Relaxed structures: YScN2

Films of YScN2 with (001) faces were cut to different thicknesses. Each has the bulk's composition, and bare surfaces. The in-plane lattice was held at the bulk's, and all atoms relaxed.

YScN2 (I41/amd), relaxed in LDA (CP2K):
{"group": "I4_1/amd", "origin": 2, "cell": {"a": 4.651, "c": 9.217}, "sites": [["N", "8e", 0, 0.25, 0.1335], ["Sc", "4b", 0, 0.25, 0.375], ["Y", "4a", 0, 0.25, 0.875]]}

The (001) surface of YScN2 (I41/amd), 7.0 Å film, relaxed in HSE06 (our DFT code):
12
Lattice="4.7158 0 0 0 4.7158 0 0 0 17.8068" pbc="T T F"
Y 2.358 2.358 6.496
N 2.358 0 6.573
Sc 0 0 6.745
N 0 2.358 6.713
N 0 0 8.843
Y 2.358 0 8.903
Sc 0 2.358 8.903
N 2.358 2.358 8.964
N 0 2.358 11.094
Sc 2.358 2.358 11.061
N 2.358 0 11.234
Y 0 0 11.311

The (001) surface of YScN2 (I41/amd), 7.0 Å film, relaxed in PBEsol (our DFT code):
12
Lattice="4.6902 0 0 0 4.6902 0 0 0 17.8068" pbc="T T F"
Y 2.345 2.345 6.505
N 2.345 0 6.588
N 0 2.345 6.722
Sc 0 0 6.757
N 0 0 8.851
Y 2.345 0 8.903
Sc 0 2.345 8.903
N 2.345 2.345 8.955
Sc 2.345 2.345 11.05
N 0 2.345 11.085
N 2.345 0 11.219
Y 0 0 11.301

The (001) surface of YScN2 (I41/amd), 7.0 Å film, relaxed in r2SCAN (our DFT code):
12
Lattice="4.7268 0 0 0 4.7268 0 0 0 17.8068" pbc="T T F"
Y 2.363 2.363 6.485
N 2.363 0 6.57
Sc 0 0 6.741
N 0 2.363 6.71
N 0 0 8.845
Y 2.363 0 8.903
Sc 0 2.363 8.903
N 2.363 2.363 8.962
N 0 2.363 11.097
Sc 2.363 2.363 11.066
N 2.363 0 11.236
Y 0 0 11.322

The (001) surface of YScN2 (I41/amd), 7.0 Å film, relaxed in LDA (CP2K):
12
Lattice="4.6508 0 0 0 4.6508 0 0 0 17.8068" pbc="T T F"
Y 2.325 2.325 6.524
N 2.325 0 6.613
N 0 2.325 6.741
Sc 0 0 6.771
N 0 0 8.855
Y 2.325 0 8.903
Sc 0 2.325 8.903
N 2.325 2.325 8.952
Sc 2.325 2.325 11.035
N 0 2.325 11.066
N 2.325 0 11.194
Y 0 0 11.282

The (001) surface of YScN2 (I41/amd), 9.3 Å film, relaxed in HSE06 (our DFT code):
16
Lattice="4.7158 0 0 0 4.7158 0 0 0 20.1302" pbc="T T F"
Y 2.358 2.358 6.514
N 2.358 0 6.577
Sc 0 0 6.716
N 0 2.358 6.711
N 0 0 8.805
Y 2.358 0 8.894
Sc 0 2.358 8.889
N 2.358 2.358 8.95
Y 0 0 11.237
N 0 2.358 11.18
Sc 2.358 2.358 11.241
N 2.358 0 11.326
Sc 2.358 0 13.414
N 2.358 2.358 13.419
N 0 0 13.553
Y 0 2.358 13.616

The (001) surface of YScN2 (I41/amd), 9.3 Å film, relaxed in PBEsol (our DFT code):
16
Lattice="4.6902 0 0 0 4.6902 0 0 0 20.1302" pbc="T T F"
Y 2.345 2.345 6.528
N 2.345 0 6.597
Sc 0 0 6.728
N 0 2.345 6.723
N 0 0 8.812
Y 2.345 0 8.9
Sc 0 2.345 8.897
N 2.345 2.345 8.951
Y 0 0 11.23
N 0 2.345 11.179
Sc 2.345 2.345 11.233
N 2.345 0 11.318
Sc 2.345 0 13.402
N 2.345 2.345 13.407
N 0 0 13.533
Y 0 2.345 13.602

The (001) surface of YScN2 (I41/amd), 9.3 Å film, relaxed in r2SCAN (our DFT code):
16
Lattice="4.7268 0 0 0 4.7268 0 0 0 20.1302" pbc="T T F"
Y 2.363 2.363 6.5
N 2.363 0 6.572
Sc 0 0 6.707
N 0 2.363 6.705
N 0 0 8.801
Y 2.363 0 8.89
Sc 0 2.363 8.886
N 2.363 2.363 8.946
Y 0 0 11.24
N 0 2.363 11.184
Sc 2.363 2.363 11.244
N 2.363 0 11.33
Sc 2.363 0 13.423
N 2.363 2.363 13.425
N 0 0 13.559
Y 0 2.363 13.63

The (001) surface of YScN2 (I41/amd), 9.3 Å film, relaxed in LDA (CP2K):
16
Lattice="4.6508 0 0 0 4.6508 0 0 0 20.1302" pbc="T T F"
N 2.325 0 6.634
Y 2.325 2.325 6.558
Sc 0 0 6.753
N 0 2.325 6.752
N 0 0 8.822
Y 2.325 0 8.913
Sc 0 2.325 8.911
N 2.325 2.325 8.958
Y 0 0 11.217
N 0 2.325 11.172
Sc 2.325 2.325 11.219
N 2.325 0 11.308
Sc 2.325 0 13.377
N 2.325 2.325 13.379
N 0 0 13.496
Y 0 2.325 13.572

The (001) surface of YScN2 (I41/amd), 11.6 Å film, relaxed in HSE06 (our DFT code):
20
Lattice="4.7158 0 0 0 4.7158 0 0 0 22.4537" pbc="T T F"
Y 2.358 2.358 6.51
N 2.358 0 6.571
Sc 0 0 6.713
N 0 2.358 6.705
N 0 0 8.807
Y 2.358 0 8.898
Sc 0 2.358 8.876
N 2.358 2.358 8.949
N 0 2.358 11.142
Y 0 0 11.227
Sc 2.358 2.358 11.227
N 2.358 0 11.312
N 2.358 2.358 13.505
N 0 0 13.647
Sc 2.358 0 13.578
Y 0 2.358 13.556
Sc 0 0 15.74
N 2.358 0 15.748
N 0 2.358 15.883
Y 2.358 2.358 15.944

The (001) surface of YScN2 (I41/amd), 11.6 Å film, relaxed in PBEsol (our DFT code):
20
Lattice="4.6902 0 0 0 4.6902 0 0 0 22.4537" pbc="T T F"
Y 2.345 2.345 6.531
N 2.345 0 6.596
Sc 0 0 6.73
N 0 2.345 6.723
N 0 0 8.819
Y 2.345 0 8.911
Sc 0 2.345 8.888
N 2.345 2.345 8.951
N 0 2.345 11.144
Y 0 0 11.227
Sc 2.345 2.345 11.227
N 2.345 0 11.31
Y 0 2.345 13.543
N 2.345 2.345 13.502
N 0 0 13.635
Sc 2.345 0 13.566
Sc 0 0 15.723
N 2.345 0 15.73
N 0 2.345 15.858
Y 2.345 2.345 15.922

The (001) surface of YScN2 (I41/amd), 11.6 Å film, relaxed in r2SCAN (our DFT code):
20
Lattice="4.7268 0 0 0 4.7268 0 0 0 22.4537" pbc="T T F"
Y 2.363 2.363 6.493
N 2.363 0 6.562
Sc 0 0 6.701
N 0 2.363 6.697
N 0 0 8.8
Y 2.363 0 8.892
Sc 0 2.363 8.869
N 2.363 2.363 8.941
N 0 2.363 11.142
Y 0 0 11.227
Sc 2.363 2.363 11.227
N 2.363 0 11.311
N 2.363 2.363 13.513
Sc 2.363 0 13.584
Y 0 2.363 13.562
N 0 0 13.654
Sc 0 0 15.753
N 2.363 0 15.757
N 0 2.363 15.891
Y 2.363 2.363 15.96

The (001) surface of YScN2 (I41/amd), 11.6 Å film, relaxed in LDA (CP2K):
20
Lattice="4.6508 0 0 0 4.6508 0 0 0 22.4537" pbc="T T F"
N 2.325 0 6.642
Y 2.325 2.325 6.572
Sc 0 0 6.766
N 0 2.325 6.762
N 0 0 8.84
Y 2.325 0 8.935
Sc 0 2.325 8.912
N 2.325 2.325 8.967
N 0 2.325 11.144
Y 0 0 11.227
Sc 2.325 2.325 11.227
N 2.325 0 11.31
Sc 2.325 0 13.541
Y 0 2.325 13.519
N 2.325 2.325 13.486
N 0 0 13.613
Sc 0 0 15.688
N 2.325 0 15.691
N 0 2.325 15.811
Y 2.325 2.325 15.882

The (001) surface of YScN2 (I41/amd), 13.9 Å film, relaxed in HSE06 (our DFT code):
24
Lattice="4.7158 0 0 0 4.7158 0 0 0 24.7771" pbc="T T F"
Y 2.358 2.358 6.504
N 2.358 0 6.566
Sc 0 0 6.71
N 0 2.358 6.703
N 0 0 8.8
Y 2.358 0 8.894
Sc 0 2.358 8.872
N 2.358 2.358 8.945
N 0 2.358 11.145
Y 0 0 11.233
Sc 2.358 2.358 11.211
N 2.358 0 11.309
Y 0 2.358 13.544
N 2.358 2.358 13.468
N 0 0 13.632
Sc 2.358 0 13.566
N 2.358 0 15.832
Sc 0 0 15.905
Y 2.358 2.358 15.883
N 0 2.358 15.977
N 0 0 18.075
Sc 0 2.358 18.067
N 2.358 2.358 18.211
Y 2.358 0 18.273

The (001) surface of YScN2 (I41/amd), 13.9 Å film, relaxed in PBEsol (our DFT code):
24
Lattice="4.6902 0 0 0 4.6902 0 0 0 24.7771" pbc="T T F"
Y 2.345 2.345 6.529
N 2.345 0 6.595
Sc 0 0 6.733
N 0 2.345 6.725
N 0 0 8.817
Y 2.345 0 8.914
Sc 0 2.345 8.89
N 2.345 2.345 8.952
Y 0 0 11.24
N 0 2.345 11.151
Sc 2.345 2.345 11.215
N 2.345 0 11.309
Y 0 2.345 13.537
N 2.345 2.345 13.469
N 0 0 13.626
Sc 2.345 0 13.563
N 2.345 0 15.825
Sc 0 0 15.887
Y 2.345 2.345 15.863
N 0 2.345 15.96
Sc 0 2.345 18.044
N 0 0 18.052
Y 2.345 0 18.248
N 2.345 2.345 18.182

The (001) surface of YScN2 (I41/amd), 13.9 Å film, relaxed in r2SCAN (our DFT code):
24
Lattice="4.7268 0 0 0 4.7268 0 0 0 24.7771" pbc="T T F"
Y 2.363 2.363 6.482
N 2.363 0 6.553
Sc 0 0 6.694
N 0 2.363 6.689
N 0 0 8.789
Y 2.363 0 8.884
Sc 0 2.363 8.861
N 2.363 2.363 8.933
N 0 2.363 11.141
Y 0 0 11.23
Sc 2.363 2.363 11.207
N 2.363 0 11.304
Y 0 2.363 13.547
N 2.363 2.363 13.473
N 0 0 13.636
Sc 2.363 0 13.57
N 2.363 0 15.844
Sc 0 0 15.916
Y 2.363 2.363 15.893
N 0 2.363 15.988
N 0 0 18.088
Sc 0 2.363 18.083
N 2.363 2.363 18.224
Y 2.363 0 18.295

The (001) surface of YScN2 (I41/amd), 13.9 Å film, relaxed in LDA (CP2K):
24
Lattice="4.6508 0 0 0 4.6508 0 0 0 24.7771" pbc="T T F"
N 2.325 0 6.649
Y 2.325 2.325 6.577
Sc 0 0 6.777
N 0 2.325 6.774
N 0 0 8.847
Y 2.325 0 8.947
Sc 0 2.325 8.922
N 2.325 2.325 8.977
Y 0 0 11.25
N 0 2.325 11.162
Sc 2.325 2.325 11.225
N 2.325 0 11.317
Y 0 2.325 13.527
N 2.325 2.325 13.46
N 0 0 13.616
Sc 2.325 0 13.552
N 2.325 0 15.8
Y 2.325 2.325 15.83
Sc 0 0 15.855
N 0 2.325 15.93
N 0 0 18.003
Sc 0 2.325 18
N 2.325 2.325 18.128
Y 2.325 0 18.2
